Trigonal Co2GaBiO6 from first principles

This crystal was built from Mg2GaBiO6 (R3) by replacing Mg by Co.

We optimised the atoms and lattice with plane-wave r2SCAN in our DFT code, keeping the symmetry. We then ran the hybrid HSE06 (VASP) on the result. For comparison we relaxed it with PBEsol (our DFT code).

Computing times, on virtual CPUs of a shared AMD EPYC server
Method | k-points | One run
r2SCAN (our DFT code) | 7×7×7 | 2.8 min on 1 CPU
PBEsol (our DFT code) | 7×7×7 | 89 s on 1 CPU
rSCAN (VASP) | 7×7×7 | not given
HSE06 (VASP) | 6×6×6 | not given
HSE06 (our DFT code) | 7×7×7 | 3.3 min on 12 CPUs
One run is the wall time to compute the 10-atom cell from scratch, at fixed geometry with those k-points, plus any analysis of its bands, orbitals and charges, which differs between methods. HSE06 (VASP) takes its exact exchange from every second k-point along each axis.

r2SCAN tends to overstate a metal's moments. HSE06 tends to make a metal's bands too wide and its moments too large, so a GGA is often nearer to measurement. The density of states is a broadened average over interpolated bands, and can be 20% or more from the value at the Fermi level itself. Bulk Co2GaBiO6 was computed with parallel spins. At its relaxed geometry under PBEsol, the lower of two antiparallel starts ends about 25 meV per magnetic atom lower, so the moment, gap and stability given are not the ground state's.

data_Co2GaBiO6
_symmetry_space_group_name_H-M 'R3'
_symmetry_Int_Tables_number 146
_cell_length_a 5.158
_cell_length_b 5.158
_cell_length_c 13.839
_cell_angle_alpha 90
_cell_angle_beta 90
_cell_angle_gamma 120
loop_
_atom_site_label
_atom_site_fract_x
_atom_site_fract_y
_atom_site_fract_z
O1 0.3066 0.3002 0.1129
O2 0.0832 0.3434 0.2681
Co1 0 0 0.1969
Co2 0 0 0.7152
Ga1 0 0 0.5034
Bi1 0 0 0.9824

Property | r2SCAN | HSE06 | PBEsol
Formation energy (eV/atom) | −1.357 | n/a | −1.190
Spin moment per atom (μB) | 0.36 | 0.40 | 0.34
Volume per atom (Å³) | 10.63 | n/a | 10.48
Bulk modulus (GPa) | n/a | n/a | 164
Density of states at E_F (states/eV per atom) | 0.35 | 0.11 | 0.72
Shear modulus (GPa) | n/a | n/a | 55

It has no band gap in r2SCAN, and the states at the Fermi level are mainly Co d and O p. It has none in HSE06 either. PBEsol+DMFT in the program w2dynamics has no result, as its Monte Carlo chains stayed in different states.

At 0 K, r2SCAN finds no imaginary vibration at the zone centre.